C6H7IO3 (P1)

C6H7IO3 was built from C6H7FO3 (P1) by replacing F by I.

Method
HSE06+D3: hybrid DFT (VASP), gave the structure
r2SCAN+D3(BJ): meta-GGA DFT (our DFT code), relaxed for itself

Computing times, on virtual CPUs of a shared AMD EPYC server
Method | k-points | One run
HSE06+D3 (VASP) | 3×3×3 | not given
r2SCAN+D3(BJ) (our DFT code) | 4×4×4 | 59 s on 1 CPU
r2SCAN (our DFT code) | 4×4×4 | 38 s on 1 CPU
HLE17 (VASP) | 4×4×4 | not given
TPSSh (VASP) | 3×2×2 | not given
HSE06+BSE (VASP) | 5×5×5 | not given
One run is the wall time to compute the 17-atom cell from scratch, at fixed geometry with those k-points, plus any analysis of its bands, orbitals and charges, which differs between methods. Semilocal runs correct the energies, forces and stresses of HSE06+D3 (VASP) for a coarse k-mesh, and a single run's time leaves them out. The time of a method with +BSE in its name includes its semilocal bands and screening, but not the run whose gap it borrows.

An atom moved by 0.8 Å as the cell relaxed, so its bonds may not be those that it was built with. Spin-orbit coupling is left out of the properties listed below, though the crystal holds I. The formation energy's elemental references include diamond-cubic C and the I2 molecule. HSE06+D3 (VASP): In tests on layered crystals, this functional mostly had a layer's own lattice within 1%, but put the layers 2 to 3% too far apart. The HSE06+D3 k-mesh is coarse, which can put its gap about 0.05 eV off.

Structure
The crystal is triclinic (P1). Its primitive cell in fractional coordinates:
a, b, c = 5.897, 5.796, 6.197 Å; α, β, γ = 70.16°, 71.27°, 86.38°
H 0.5824 0.8789 0.0943
H 0.5613 0.0814 0.3984
H 0.1311 0.1633 0.6021
H 0.0281 0.4692 0.249
H 0.0246 0.268 0.9534
H 0.4381 0.5749 0.7981
H 0.4141 0.3924 0.6244
C 0.4813 0.044 0.0818
C 0.4283 0.1301 0.3046
C 0.16 0.1036 0.448
C 0.1542 0.3267 0.2287
C 0.1867 0.2543 0.0036
C 0.4121 0.389 0.8019
O 0.2608 0.0066 0.0536
O 0.6005 0.2388 0.8681
O 0.393 0.3923 0.221
I 0.9381 0.776 0.596

Stability
At 0 K, rVV10 in our DFT code finds no imaginary vibration at the zone centre.

Properties
Property | Method and value
Band gap (eV) | HSE06+D3 gives 5.35, r2SCAN+D3(BJ) gives 4.24
Formation energy (eV/atom) | r2SCAN+D3(BJ) gives −0.244
Volume per atom (Å³) | HSE06+D3 gives 11.08, r2SCAN+D3(BJ) gives 10.79
Harmonic-mean electron mass (m_e) | r2SCAN+D3(BJ) gives 1.985

In HSE06+D3 the gap is indirect. HLE17 in the program VASP disagrees on the harmonic-mean electron mass, giving 2.888 m_e. The machine-learned potential SevenNet-l3i5+D3(BJ) has no result, as it relaxes the crystal to another structure. Excitons were added by the Bethe-Salpeter equation (HSE06+BSE, in VASP), on PBEsol bands moved rigidly to the gap of HSE06+D3. In tests, such excitons' binding energies lay up to 35% above those of published calculations. The ions are held still. In a polar crystal their screening weakens the real binding, at times severalfold if it is well under 1 eV. The equation's k-mesh and limited bands can put its refractive index 5% off, or 10% near the absorption edge. HSE06's gap is often 1 to 3 eV too narrow in a wide-gap crystal, and about 1 eV in a thin film, which puts the excitons too low by as much, and an index up to 15% too high. In HSE06+BSE, the lowest direct exciton's binding energy is 2.07 eV, the lowest bright exciton's energy is 3.96 eV and the mean refractive index at 589 nm is 1.77. The binding energy counts from the smallest direct gap, and that exciton is dark or weak.